Relaxed structures: V2MoNi

In V2MoNi, a fraction x of the Mo atoms was replaced by W. Every composition used one cell of 16 atoms with 4 of these sites, and the atoms and the lattice relaxed.

V2MoNi (P4/mmm), relaxed in PBEsol:
{"group": "P4/mmm", "cell": {"a": 4.086, "c": 3.086}, "sites": [["Mo", "1a", 0, 0, 0], ["Ni", "1c", 0.5, 0.5, 0], ["V", "2e", 0, 0.5, 0.5]]}

V2MoNi (P4/mmm), relaxed in r2SCAN+rVV10:
{"group": "P4/mmm", "cell": {"a": 4.1, "c": 3.094}, "sites": [["Mo", "1a", 0, 0, 0], ["Ni", "1c", 0.5, 0.5, 0], ["V", "2e", 0, 0.5, 0.5]]}

V2MoNi (P4/mmm), relaxed in HSE06:
{"group": "P4/mmm", "cell": {"a": 4.12, "c": 3.052}, "sites": [["Mo", "1a", 0, 0, 0], ["Ni", "1c", 0.5, 0.5, 0], ["V", "2e", 0, 0.5, 0.5]]}

V2MoNi (P4/mmm), relaxed in HSE12 (doubtful: the cells may be in different spin or electronic states, so their differences needn't come from the stated change):
{"group": "P4/mmm", "cell": {"a": 4.123, "c": 3.037}, "sites": [["Mo", "1a", 0, 0, 0], ["Ni", "1c", 0.5, 0.5, 0], ["V", "2e", 0, 0.5, 0.5]]}

V8Mo3WNi4 (I4/mmm), unstable to distortion according to a learned potential, relaxed in PBEsol:
{"group": "I4/mmm", "cell": {"a": 8.182, "c": 6.173}, "sites": [["Mo", "2b", 0, 0, 0.5], ["Mo", "4c", 0, 0.5, 0], ["Ni", "8h", 0.2494, 0.2494, 0], ["V", "16n", 0, 0.2505, 0.2508], ["W", "2a", 0, 0, 0]]}

V8Mo3WNi4 (I4/mmm), unstable to distortion according to a learned potential, relaxed in r2SCAN+rVV10:
{"group": "I4/mmm", "cell": {"a": 8.209, "c": 6.188}, "sites": [["Mo", "2b", 0, 0, 0.5], ["Mo", "4c", 0, 0.5, 0], ["Ni", "8h", 0.2493, 0.2493, 0], ["V", "16n", 0, 0.2505, 0.2507], ["W", "2a", 0, 0, 0]]}

V8Mo3WNi4 (I4/mmm), unstable to distortion according to a learned potential, relaxed in HSE06:
{"group": "I4/mmm", "cell": {"a": 8.235, "c": 6.131}, "sites": [["Mo", "2b", 0, 0, 0.5], ["Mo", "4c", 0, 0.5, 0], ["Ni", "8h", 0.2493, 0.2493, 0], ["V", "16n", 0, 0.2508, 0.2508], ["W", "2a", 0, 0, 0]]}

V4MoWNi2 (Cmmm), relaxed in r2SCAN:
{"group": "Cmmm", "cell": {"a": 6.204, "b": 8.242, "c": 4.121}, "sites": [["Mo", "2b", 0, 0.5, 0], ["Ni", "4j", 0, 0.2486, 0.5], ["V", "4e", 0.25, 0.25, 0], ["V", "4h", 0.2487, 0.5, 0.5], ["W", "2a", 0, 0, 0]]}

V4MoWNi2 (Cmmm), relaxed in PBEsol:
{"group": "Cmmm", "cell": {"a": 6.175, "b": 8.192, "c": 4.096}, "sites": [["Mo", "2b", 0, 0.5, 0], ["Ni", "4j", 0, 0.2487, 0.5], ["V", "4e", 0.25, 0.25, 0], ["V", "4h", 0.2484, 0.5, 0.5], ["W", "2a", 0, 0, 0]]}

V4MoWNi2 (Cmmm), relaxed in r2SCAN+rVV10:
{"group": "Cmmm", "cell": {"a": 6.19, "b": 8.218, "c": 4.109}, "sites": [["Mo", "2b", 0, 0.5, 0], ["Ni", "4j", 0, 0.2486, 0.5], ["V", "4e", 0.25, 0.25, 0], ["V", "4h", 0.2486, 0.5, 0.5], ["W", "2a", 0, 0, 0]]}

V4MoWNi2 (Cmmm), relaxed in HSE06:
{"group": "Cmmm", "cell": {"a": 6.156, "b": 8.231, "c": 4.117}, "sites": [["Mo", "2b", 0, 0.5, 0], ["Ni", "4j", 0, 0.2486, 0.5], ["V", "4e", 0.25, 0.25, 0], ["V", "4h", 0.2485, 0.5, 0.5], ["W", "2a", 0, 0, 0]]}

V4MoWNi2 (Cmmm), relaxed in HSE12 (doubtful: the cells may be in different spin or electronic states, so their differences needn't come from the stated change):
{"group": "Cmmm", "cell": {"a": 6.114, "b": 8.261, "c": 4.131}, "sites": [["Mo", "2b", 0, 0.5, 0], ["Ni", "4j", 0, 0.2482, 0.5], ["V", "4e", 0.25, 0.25, 0], ["V", "4h", 0.2485, 0.5, 0.5], ["W", "2a", 0, 0, 0]]}

V8MoW3Ni4 (I4/mmm), unstable to distortion according to a learned potential, relaxed in PBEsol:
{"group": "I4/mmm", "cell": {"a": 8.202, "c": 6.175}, "sites": [["Mo", "2a", 0, 0, 0], ["Ni", "8h", 0.2494, 0.2494, 0.5], ["V", "16n", 0, 0.2495, 0.2492], ["W", "2b", 0, 0, 0.5], ["W", "4c", 0, 0.5, 0]]}

V8MoW3Ni4 (I4/mmm), unstable to distortion according to a learned potential, relaxed in r2SCAN+rVV10:
{"group": "I4/mmm", "cell": {"a": 8.227, "c": 6.19}, "sites": [["Mo", "2a", 0, 0, 0], ["Ni", "8h", 0.2493, 0.2493, 0.5], ["V", "16n", 0, 0.2495, 0.2493], ["W", "2b", 0, 0, 0.5], ["W", "4c", 0, 0.5, 0]]}

V8MoW3Ni4 (I4/mmm), unstable to distortion according to a learned potential, relaxed in HSE06:
{"group": "I4/mmm", "cell": {"a": 8.244, "c": 6.161}, "sites": [["Mo", "2a", 0, 0, 0], ["Ni", "8h", 0.2492, 0.2492, 0.5], ["V", "16n", 0, 0.2493, 0.2493], ["W", "2b", 0, 0, 0.5], ["W", "4c", 0, 0.5, 0]]}

V8MoW3Ni4 (I4/mmm), unstable to distortion according to a learned potential, relaxed in HSE12 (doubtful: the cells may be in different spin or electronic states, so their differences needn't come from the stated change):
{"group": "I4/mmm", "cell": {"a": 8.28, "c": 6.108}, "sites": [["Mo", "2a", 0, 0, 0], ["Ni", "8h", 0.249, 0.249, 0.5], ["V", "16n", 0, 0.2492, 0.2493], ["W", "2b", 0, 0, 0.5], ["W", "4c", 0, 0.5, 0]]}

V2WNi (P4/mmm), relaxed in r2SCAN:
{"group": "P4/mmm", "cell": {"a": 4.13, "c": 3.102}, "sites": [["Ni", "1c", 0.5, 0.5, 0], ["V", "2e", 0, 0.5, 0.5], ["W", "1a", 0, 0, 0]]}

V2WNi (P4/mmm), relaxed in PBEsol:
{"group": "P4/mmm", "cell": {"a": 4.106, "c": 3.088}, "sites": [["Ni", "1c", 0.5, 0.5, 0], ["V", "2e", 0, 0.5, 0.5], ["W", "1a", 0, 0, 0]]}

V2WNi (P4/mmm), relaxed in r2SCAN+rVV10:
{"group": "P4/mmm", "cell": {"a": 4.118, "c": 3.095}, "sites": [["Ni", "1c", 0.5, 0.5, 0], ["V", "2e", 0, 0.5, 0.5], ["W", "1a", 0, 0, 0]]}

V2WNi (P4/mmm), relaxed in HSE06:
{"group": "P4/mmm", "cell": {"a": 4.129, "c": 3.081}, "sites": [["Ni", "1c", 0.5, 0.5, 0], ["V", "2e", 0, 0.5, 0.5], ["W", "1a", 0, 0, 0]]}

V2WNi (P4/mmm), relaxed in HSE12 (doubtful: the cells may be in different spin or electronic states, so their differences needn't come from the stated change):
{"group": "P4/mmm", "cell": {"a": 4.147, "c": 3.054}, "sites": [["Ni", "1c", 0.5, 0.5, 0], ["V", "2e", 0, 0.5, 0.5], ["W", "1a", 0, 0, 0]]}
